Relaxed structures: Hf2Pd9Sn

In Hf2Pd9Sn, one Pd atom in 18 (site 1 of 4) was replaced by Ag or Au. All runs used one cell of 24 atoms, in which the atoms and the lattice relaxed.

Hf2Pd9Sn (P4/mmm), relaxed in r2SCAN+SOC:
{"group": "P4/mmm", "cell": {"a": 3.985, "c": 11.97}, "sites": [["Hf", "2g", 0, 0, 0.3334], ["Pd", "1c", 0.5, 0.5, 0], ["Pd", "2e", 0, 0.5, 0.5], ["Pd", "2h", 0.5, 0.5, 0.3345], ["Pd", "4i", 0, 0.5, 0.1707], ["Sn", "1a", 0, 0, 0]]}

Ag substituting for Pd (site 1 of 4) in Hf2Pd9Sn (P4/mmm), 1 in 18, relaxed in r2SCAN:
{"group": "I4/mmm", "cell": {"a": 5.67, "c": 23.832}, "sites": [["Ag", "2a", 0, 0, 0], ["Hf", "8g", 0, 0.5, 0.167], ["Pd", "2b", 0, 0, 0.5], ["Pd", "4e", 0, 0, 0.167], ["Pd", "4e", 0, 0, 0.3324], ["Pd", "8f", 0.25, 0.25, 0.25], ["Pd", "16m", 0.2486, 0.2486, 0.4146], ["Sn", "4c", 0, 0.5, 0]]}

Ag substituting for Pd (site 1 of 4) in Hf2Pd9Sn (P4/mmm), 1 in 18, relaxed in PBEsol:
{"group": "I4/mmm", "cell": {"a": 5.631, "c": 23.683}, "sites": [["Ag", "2a", 0, 0, 0], ["Hf", "8g", 0, 0.5, 0.167], ["Pd", "2b", 0, 0, 0.5], ["Pd", "4e", 0, 0, 0.1669], ["Pd", "4e", 0, 0, 0.3325], ["Pd", "8f", 0.25, 0.25, 0.25], ["Pd", "16m", 0.2487, 0.2487, 0.4147], ["Sn", "4c", 0, 0.5, 0]]}

Ag substituting for Pd (site 1 of 4) in Hf2Pd9Sn (P4/mmm), 1 in 18, relaxed in r2SCAN+SOC:
{"group": "I4/mmm", "cell": {"a": 5.669, "c": 23.821}, "sites": [["Ag", "2a", 0, 0, 0], ["Hf", "8g", 0, 0.5, 0.167], ["Pd", "2b", 0, 0, 0.5], ["Pd", "4e", 0, 0, 0.167], ["Pd", "4e", 0, 0, 0.3324], ["Pd", "8f", 0.25, 0.25, 0.25], ["Pd", "16m", 0.2486, 0.2486, 0.4146], ["Sn", "4c", 0, 0.5, 0]]}

Au substituting for Pd (site 1 of 4) in Hf2Pd9Sn (P4/mmm), 1 in 18, relaxed in r2SCAN:
{"group": "I4/mmm", "cell": {"a": 5.664, "c": 23.909}, "sites": [["Au", "2a", 0, 0, 0], ["Hf", "8g", 0, 0.5, 0.1672], ["Pd", "2b", 0, 0, 0.5], ["Pd", "4e", 0, 0, 0.1676], ["Pd", "4e", 0, 0, 0.3325], ["Pd", "8f", 0.25, 0.25, 0.25], ["Pd", "16m", 0.2492, 0.2492, 0.4141], ["Sn", "4c", 0, 0.5, 0]]}

Au substituting for Pd (site 1 of 4) in Hf2Pd9Sn (P4/mmm), 1 in 18, relaxed in PBEsol:
{"group": "I4/mmm", "cell": {"a": 5.627, "c": 23.747}, "sites": [["Au", "2a", 0, 0, 0], ["Hf", "8g", 0, 0.5, 0.1672], ["Pd", "2b", 0, 0, 0.5], ["Pd", "4e", 0, 0, 0.1674], ["Pd", "4e", 0, 0, 0.3326], ["Pd", "8f", 0.25, 0.25, 0.25], ["Pd", "16m", 0.2492, 0.2492, 0.4144], ["Sn", "4c", 0, 0.5, 0]]}

Au substituting for Pd (site 1 of 4) in Hf2Pd9Sn (P4/mmm), 1 in 18, relaxed in r2SCAN+SOC:
{"group": "I4/mmm", "cell": {"a": 5.661, "c": 23.902}, "sites": [["Au", "2a", 0, 0, 0], ["Hf", "8g", 0, 0.5, 0.1672], ["Pd", "2b", 0, 0, 0.5], ["Pd", "4e", 0, 0, 0.1676], ["Pd", "4e", 0, 0, 0.3326], ["Pd", "8f", 0.25, 0.25, 0.25], ["Pd", "16m", 0.2494, 0.2494, 0.4142], ["Sn", "4c", 0, 0.5, 0]]}
